Relaxed structures: In2GeSiO7

In In2GeSiO7, one In atom in 8 was replaced by Ga, Hf or Hg. All runs used one cell of 44 atoms, in which the atoms and the lattice relaxed.

Ga substituting for In in In2GeSiO7 (Cm), 1 in 8, relaxed in PBE:
44
Lattice="5.6061 4.4016 3.2548 5.6016 -4.3823 3.2365 8.2977 -0.0093 -6.5062" pbc="T T T"
Si 6.694 0.031 -4.998
O 5.485 -0.026 -3.876
O 10.343 0.041 -3.828
In 9.025 -1.681 -3.289
In 13.918 -1.733 -3.21
Ga 8.978 1.684 -3.238
O 12.827 -0.02 -2.502
O 7.993 0.074 -2.533
O 10.334 1.539 -1.73
O 13.185 3.04 -1.737
O 13.282 -3.017 -1.583
O 5.591 -1.488 -1.589
O 10.435 -1.481 -1.596
Ge 11.321 0.049 -1.594
O 15.319 1.444 -1.572
O 5.544 1.473 -1.612
Ge 6.537 0.014 -1.527
O 15.342 -1.515 -1.383
Ge 16.305 -0.025 -1.428
In 9.717 -2.723 -0.054
In 9.778 2.66 -0.036
O 2.33 -0.007 0.104
O 7.18 0.043 0.106
O 11.894 0.251 0.072
O 17.193 0.279 0.058
O 13.808 -1.371 1.265
Si 12.893 0.007 1.34
O 4.133 -1.363 1.541
O 8.995 -1.381 1.48
Si 3.194 0.001 1.475
Si 8.063 -0.019 1.462
O 4.153 1.348 1.522
O 9.015 1.343 1.518
O 13.897 1.329 1.463
O 6.286 -2.934 1.677
O 6.307 2.88 1.67
O 11.826 -0.021 2.621
O 6.926 -0.058 2.67
In 10.478 -1.702 3.211
In 5.62 1.664 3.241
In 10.47 1.689 3.247
O 9.361 -0.033 3.939
O 14.281 -0.048 3.93
Ge 12.86 -0.018 4.974

Hf substituting for In in In2GeSiO7 (Cm), 1 in 8, relaxed in PBE:
44
Lattice="5.6696 4.4397 3.3614 5.6233 -4.4012 3.3886 8.2557 0.0634 -6.5848" pbc="T T T"
Si 6.596 0.011 -5.1
O 5.466 -0.021 -3.897
O 10.273 0.124 -3.935
In 9.023 -1.679 -3.26
Hf 8.911 1.763 -3.335
O 7.912 0.086 -2.572
O 12.797 0.073 -2.383
O 10.226 1.632 -1.669
O 13.204 3.099 -1.689
O 13.214 -3.044 -1.615
O 10.399 -1.368 -1.47
Ge 11.296 0.168 -1.452
O 5.541 1.454 -1.539
O 15.339 1.515 -1.489
O 15.351 -1.445 -1.43
O 5.697 -1.431 -1.318
Ge 6.619 0.073 -1.341
Ge 16.318 0.054 -1.325
In 9.722 -2.749 0.074
O 2.503 -0.112 0.064
O 7.548 0.314 0.122
O 11.771 0.708 0.202
O 17.026 0.162 0.28
In 10.1 2.632 0.296
O 8.727 4.29 0.679
O 13.545 -1.188 0.966
Si 12.811 0.208 1.42
Si 3.233 -0.017 1.509
O 9.066 -1.342 1.625
Si 8.188 0.056 1.604
O 4.189 1.326 1.591
O 13.935 1.407 1.615
O 4.15 -1.392 1.697
O 6.368 -2.992 1.822
O 9.147 1.402 1.822
O 6.338 2.924 1.76
Ge 7.387 4.348 1.847
O 6.943 -0.015 2.698
O 11.83 0.018 2.726
In 5.658 1.68 3.347
In 5.636 -1.687 3.356
In 10.547 -1.702 3.42
In 10.567 1.681 3.532
O 9.449 -0.043 4.187

Hg substituting for In in In2GeSiO7 (Cm), 1 in 8, spin-polarized, relaxed in PBE:
44
Lattice="5.6351 4.4359 3.351 5.6486 -4.444 3.3386 8.2693 -0.0221 -6.5606" pbc="T T T"
O 10.367 -0.062 -3.877
O 5.459 0.007 -3.905
In 9.009 -1.706 -3.26
Hg 9.033 1.766 -3.261
In 13.893 1.697 -3.211
O 7.923 0.005 -2.548
O 12.782 -0.011 -2.544
O 13.014 -3.139 -2.007
Si 12.162 4.361 -1.828
O 13.192 3.057 -1.673
O 15.287 -1.541 -1.647
O 5.601 -1.451 -1.521
O 10.424 -1.487 -1.52
O 15.329 1.439 -1.46
O 5.539 1.488 -1.538
Ge 11.472 -0.059 -1.353
Ge 16.262 -0.067 -1.402
Ge 6.552 0.043 -1.435
O 10.565 1.423 -1.305
In 9.798 -2.737 0.053
O 12.374 -0.332 0.135
O 2.335 0.11 0.112
O 7.313 0.098 0.143
In 9.82 2.74 0.118
O 16.831 -0.385 0.231
O 4.157 -1.328 1.493
Si 3.222 0.037 1.467
Si 8.129 0.027 1.543
O 9.071 -1.334 1.595
Si 13.036 -0.054 1.591
O 13.933 1.335 1.611
O 4.178 1.384 1.559
O 6.333 -2.913 1.674
O 9.07 1.389 1.668
O 13.982 -1.402 1.833
O 6.3 2.993 1.776
O 6.951 0.019 2.713
O 11.809 -0.002 2.7
In 5.576 -1.696 3.25
In 10.522 -1.689 3.368
In 10.52 1.696 3.356
O 14.322 0.014 4.139
O 9.444 0.004 4.155
Ge 12.91 0.033 5.199
